Relaxed structures: MgSn5O6

Sheets with different numbers of (001) layers were taken from layered MgSn5O6, stacked as in the bulk. Indices refer to the conventional cell of the ordered crystal (Pmm2). Each sheet stands free in vacuum, and its atoms and in-plane lattice relaxed.

A sheet of MgSn5O6 (Pmm2), 1 layer, relaxed in PBE+D3(BJ) (VASP):
12
Lattice="3.7245 0 0 0 11.8211 0 0 0 15.3251" pbc="T T F"
Sn 1.862 3.755 6.422
Sn 1.862 8.066 6.422
Sn 1.862 0 6.69
O 1.862 5.911 7.131
O 0 3.915 7.689
O 0 7.906 7.689
O 1.862 1.955 7.78
Mg 0 5.911 7.776
O 1.862 9.866 7.78
O 0 0 7.948
Sn 0 2.047 8.978
Sn 0 9.774 8.978

A sheet of MgSn5O6 (Pmm2), 2 layers, relaxed in PBE+D3(BJ) (VASP):
24
Lattice="3.8166 0 0 0 11.6223 0 0 0 20.0458" pbc="T T F"
Sn 1.908 3.772 6.43
Sn 1.908 7.851 6.43
Sn 1.908 0 6.508
O 1.908 5.811 7.38
O 0 3.828 7.636
O 0 7.794 7.636
O 0 0 7.692
O 1.908 1.905 7.683
O 1.908 9.717 7.683
Mg 0 5.811 7.962
Sn 0 1.949 8.83
Sn 0 9.673 8.83
Sn 1.908 0 11.297
Sn 1.908 3.781 11.264
Sn 1.908 7.841 11.264
O 1.908 5.811 12.294
O 0 0 12.501
O 1.908 1.926 12.468
O 0 3.833 12.453
O 0 7.789 12.453
O 1.908 9.696 12.468
Mg 0 5.811 12.772
Sn 0 1.946 13.64
Sn 0 9.677 13.64
